Trigonal InY2Al4N7 from first principles

InY2Al4N7 was modelled from InGa2Al4N7 (R3m; itself made from AlN by substitution) by replacing Ga by Y.

How was it computed?
Structure relaxed by r2SCAN in the program VASP. Also run on that structure: the hybrid HSE06 (VASP). Relaxed separately: PBEsol (VASP).

Computing times, on virtual CPUs of a shared Intel Xeon server
Method | k-points | One run
r2SCAN (VASP) | 9×9×9 | 4.2 min on 6 CPUs
PBEsol (VASP) | 9×9×9 | 4.5 min on 2 CPUs
rSCAN (VASP) | 9×9×9 | 14 min on 4 CPUs
r2SCAN-L (VASP) | 9×9×9 | 3.5 min on 4 CPUs
HSE06 (VASP) | 5×5×5 | 50 min on 16 CPUs
One run is the wall time to compute the 14-atom cell from scratch, at fixed geometry with those k-points, plus any analysis of its bands, orbitals and charges, which differs between methods.

A machine-learned potential finds that this structure, once disturbed, distorts and gains at least 80 meV per atom.

Where are the atoms?
The crystal is trigonal (R3m). Its primitive cell in fractional coordinates:
a, b, c = 3.31, 3.31, 19.554 Å; α, β, γ = 90°, 94.85°, 120°
N 0.6217 0.3108 0.9325
N 0.2044 0.6022 0.8065
N 0.7865 0.8933 0.6798
N 0.3696 0.1848 0.5544
N 0.9315 0.4658 0.3973
N 0.5143 0.7572 0.2715
N 0.0671 0.0336 0.1007
Al 0.5575 0.2788 0.8363
Al 0.1396 0.5698 0.7095
Al 0.7217 0.8609 0.5826
Al 0.8677 0.4339 0.3016
Y 0.989 0.9945 0.9835
Y 0.4347 0.7174 0.1521
In 0.2945 0.1472 0.4417

What does the calculation predict?
Method | Band gap (eV) | Formation energy (eV/atom) | Volume per atom (Å³) | Harmonic-mean electron mass (m_e)
r2SCAN | 1.85 | −1.246 | 13.19 | 0.290
HSE06 | 2.49 | n/a | n/a | n/a
PBEsol | 1.38 | −1.122 | 13.11 | 0.256

In r2SCAN the gap is direct; the valence edge is mainly N p.

What is known of its stability?
At 0 K, the machine-learned potential PET-MAD-S 1.6 finds it unstable, with imaginary vibration at the zone centre (down to 34i cm⁻¹).